Relaxed structures: WO3

A uniaxial stress strained WO3 along [001]. Positive strain is tensile. The atoms and the rest of the lattice relaxed, so that the only stress is the imposed one.

WO3 (Cmcm), +1.2% uniaxial strain along [001], relaxed in r2SCAN (VASP):
{"group": "Cmcm", "cell": {"a": 5.446, "b": 5.477, "c": 7.57}, "sites": [["O", "4a", 0, 0, 0], ["O", "8g", 0.2498, 0.2624, 0.25], ["W", "4c", 0, 0.0507, 0.25]]}

WO3 (Cmcm), +1.2% uniaxial strain along [001], relaxed in PBE (VASP):
{"group": "Cmcm", "cell": {"a": 5.489, "b": 5.519, "c": 7.628}, "sites": [["O", "4a", 0, 0, 0], ["O", "8g", 0.249, 0.2614, 0.25], ["W", "4c", 0, 0.0494, 0.25]]}

WO3 (Cmcm), +2.4% uniaxial strain along [001], relaxed in r2SCAN (VASP):
{"group": "Cmcm", "cell": {"a": 5.429, "b": 5.46, "c": 7.66}, "sites": [["O", "4a", 0, 0, 0], ["O", "8g", 0.2492, 0.2429, 0.25], ["W", "4c", 0, 0.0435, 0.75]]}

WO3 (Cmcm), +2.4% uniaxial strain along [001], relaxed in PBE (VASP):
{"group": "Cmcm", "cell": {"a": 5.471, "b": 5.502, "c": 7.718}, "sites": [["O", "4a", 0, 0, 0], ["O", "8g", 0.2499, 0.2438, 0.25], ["W", "4c", 0, 0.0423, 0.75]]}

WO3 (Cmcm), +3.6% uniaxial strain along [001], relaxed in r2SCAN (VASP):
{"group": "Cmcm", "cell": {"a": 5.417, "b": 5.444, "c": 7.75}, "sites": [["O", "4a", 0, 0, 0], ["O", "8g", 0.2484, 0.2474, 0.75], ["W", "4c", 0, 0.0374, 0.25]]}

WO3 (Cmcm), +3.6% uniaxial strain along [001], relaxed in PBE (VASP):
{"group": "Cmcm", "cell": {"a": 5.459, "b": 5.486, "c": 7.808}, "sites": [["O", "4a", 0, 0, 0], ["O", "8g", 0.2492, 0.2483, 0.75], ["W", "4c", 0, 0.0361, 0.25]]}

WO3 (Cmcm), +3.6% uniaxial strain along [001], other dimensions held, relaxed in r2SCAN (VASP):
{"group": "Cmcm", "cell": {"a": 5.467, "b": 5.496, "c": 7.75}, "sites": [["O", "4a", 0, 0, 0], ["O", "8g", 0.2497, 0.2536, 0.25], ["W", "4c", 0, 0.0421, 0.25]]}

WO3 (Cmcm), +3.6% uniaxial strain along [001], other dimensions held, relaxed in PBE (VASP):
{"group": "Cmcm", "cell": {"a": 5.512, "b": 5.538, "c": 7.808}, "sites": [["O", "4a", 0, 0, 0], ["O", "8g", 0.2488, 0.2527, 0.25], ["W", "4c", 0, 0.0409, 0.25]]}
